Crystal record: Cd5SSe2Te2 (I4mm)

Cd5SSe2Te2 was modelled from Pb5SSe2Te2 (I4mm; itself made from PbSe by substitution) by replacing Pb by Cd.

Method
We optimised the atoms and lattice with plane-wave r2SCAN in our DFT code, keeping the symmetry. For comparison we relaxed it with PBEsol (Quantum ESPRESSO), LDA+SOC (our DFT code) and the machine-learned potential PET-OMAD-S.

Computing times, on virtual CPUs of a shared AMD EPYC server
Method | k-points | One run
r2SCAN (our DFT code) | 8×8×8 | 3.5 min on 1 CPU
r2SCAN (VASP) | 8×8×8 | not given
PBEsol (Quantum ESPRESSO) | 8×8×8 | not given
LDA+SOC (our DFT code) | 8×8×8 | 2.3 min on 6 CPUs
SCAN (VASP) | 8×8×8 | not given
v2-sregTM (VASP) | 8×8×8 | not given
HSE12 (our DFT code) | 4×4×4 | 77 s on 4 CPUs
HSE06 (our DFT code) | 8×8×8 | 1.8 min on 16 CPUs
PET-OMAD-S | n/a | under 1 s on 1 CPU
One run is the wall time to compute the 10-atom cell from scratch, at fixed geometry with those k-points, plus any analysis of its bands, orbitals and charges, which differs between methods.

A machine-learned potential finds that this structure, once disturbed, distorts and gains at least 148 meV per atom. The formation energy's elemental references include the S8 molecule. The density of states is a broadened average over interpolated bands, and can be 20% or more from the value at the Fermi level itself.

Properties
Formation energy (eV/atom): r2SCAN gives −0.529, PBEsol gives −0.355, LDA+SOC gives −0.362, PET-OMAD-S gives −0.359
Volume per atom (Å³): r2SCAN gives 25.04, PBEsol gives 23.98, LDA+SOC gives 23.01, PET-OMAD-S gives 23.90
Density of states at E_F (states/eV per atom): r2SCAN gives 0.12, PBEsol gives 0.24, LDA+SOC gives 0.25

It has no band gap in r2SCAN, and the states at the Fermi level are mainly Te p and Cd s. It has none in HSE06 either.

Stability
At 0 K, PET-OMAD-S finds it unstable, with imaginary vibration at the zone centre (down to 37i cm⁻¹).

Structure
The crystal is tetragonal, I4mm (No. 107), with a = 4.067 Å, c = 30.281 Å. Its sites are S 2a (0, 0, 0.3007); Se 2a (0, 0, 0.0977), 2a (0, 0, 0.8918); Te 2a (0, 0, 0.6992), 2a (0, 0, 0.4920); Cd 2a (0, 0, 0.0085), 2a (0, 0, 0.5999), 2a (0, 0, 0.2147), 2a (0, 0, 0.8037), 2a (0, 0, 0.3916).